Pt2AgCu4 (R3m)

The starting structure is that of Cu (Fm-3m), with 2/7 of the Cu replaced by Pt and 1/7 of the Cu replaced by Ag in one ordered arrangement.

How was it computed?
r2SCAN: meta-GGA DFT (our DFT code), gave the structure
HSE06: hybrid DFT (our DFT code), at the r2SCAN geometry
PBEsol: plane-wave DFT (our DFT code), relaxed for itself

Computing times, on virtual CPUs of a shared AMD EPYC server
Method | k-points | One run
r2SCAN (our DFT code) | 14×14×14 | 3.2 min on 2 CPUs
r2SCAN (VASP) | 14×14×14 | not given
PBEsol (our DFT code) | 14×14×14 | 3.3 min on 1 CPU
r2SCAN+D3(BJ) (our DFT code) | 14×14×14 | 1.7 min on 2 CPUs
HSE06 (our DFT code) | 13×13×13 | 3.8 min on 16 CPUs
One run is the wall time to compute the 7-atom cell from scratch, at fixed geometry with those k-points, plus any analysis of its bands, orbitals and charges, which differs between methods.

HSE06 tends to make a metal's bands too wide and its moments too large, so a GGA is often nearer to measurement. The density of states is a broadened average over interpolated bands, and can be 20% or more from the value at the Fermi level itself.

What does the calculation predict?
Property | Method and value
Formation energy (eV/atom) | r2SCAN gives −0.053, PBEsol gives −0.038
Volume per atom (Å³) | r2SCAN gives 13.57, PBEsol gives 13.34
Bulk modulus (GPa) | PBEsol gives 192
Density of states at E_F (states/eV per atom) | r2SCAN gives 0.34, HSE06 gives 0.26, PBEsol gives 0.36
Shear modulus (GPa) | PBEsol gives 72
Debye temperature from elasticity (K) | PBEsol gives 326

It has no band gap in r2SCAN. It has none in HSE06 either. The force field EAM disagrees on the shear modulus, giving 40 GPa. Local-orbital PBEsol in the program CP2K has no result, as it failed a test of convergence.

What is known of its stability?
At 0 K, PBEsol finds no imaginary vibration at the zone centre.

Where are the atoms?
The crystal is trigonal (R3m). Its primitive cell in POSCAR format:
Pt2AgCu4
1.0
1.3529 2.3433 0
-1.3529 2.3433 0
0 -1.5622 14.9867
Cu Ag Pt
4 1 2
Direct
0.5674 0.5674 0.7021
0.8576 0.8576 0.5729
0.4287 0.4287 0.286
0.7189 0.7189 0.1567
0.0028 0.0028 0.0085
0.2815 0.2815 0.8444
0.1431 0.1431 0.4294